Crystal record: Mn3WSb4 (P2/m)

Mn3WSb4 was modelled from Cr3WSb4 (P2/m; itself made from CrSb by substitution) by replacing Cr by Mn.

Method
Structure relaxed by PBEsol in the program VASP. Also run on that structure: SCAN (VASP).

Computing times, on virtual CPUs of a shared server
Method | k-points | One run
PBEsol (VASP) | 7×10×6 | 4.7 min on 16 CPUs
SCAN (VASP) | 7×10×6 | 9.7 min on 16 CPUs
One run is the wall time to compute the 8-atom cell from scratch, at fixed geometry with those k-points, plus any analysis of its bands, orbitals and charges, which differs between methods.

A machine-learned potential finds that this structure, once disturbed, distorts and gains at least 19 meV per atom. The density of states is a broadened average over interpolated bands, and can be 20% or more from the value at the Fermi level itself. The formation energy's elemental references include antiferromagnetic fcc Mn. The spins were started parallel, and another order may lie lower.

Properties
Formation energy (eV/atom): PBEsol gives 0.174
Spin moment per atom (μB): PBEsol gives 0.97, SCAN gives 1.17
Volume per atom (Å³): PBEsol gives 18.95
Density of states at E_F (states/eV per atom): PBEsol gives 0.87, SCAN gives 0.45

It has no band gap in PBEsol, and the states at the Fermi level are mainly Mn d. The machine-learned potential MACE-MPA-0 has no result, as it relaxes the crystal to another structure.

Stability
In PBEsol it is unstable against its elements.

Structure
The crystal is monoclinic (P2/m). Its primitive cell in fractional coordinates:
a, b, c = 5.403, 3.745, 7.494 Å; α, β, γ = 90°, 90.19°, 90°
Mn 0 0 0
Mn 0.5 0 0
Mn 0.5 0.5 0.5
Sb 0.7486 0.5 0.1791
Sb 0.2514 0.5 0.8209
Sb 0.7403 0 0.6937
Sb 0.2597 0 0.3063
W 0 0.5 0.5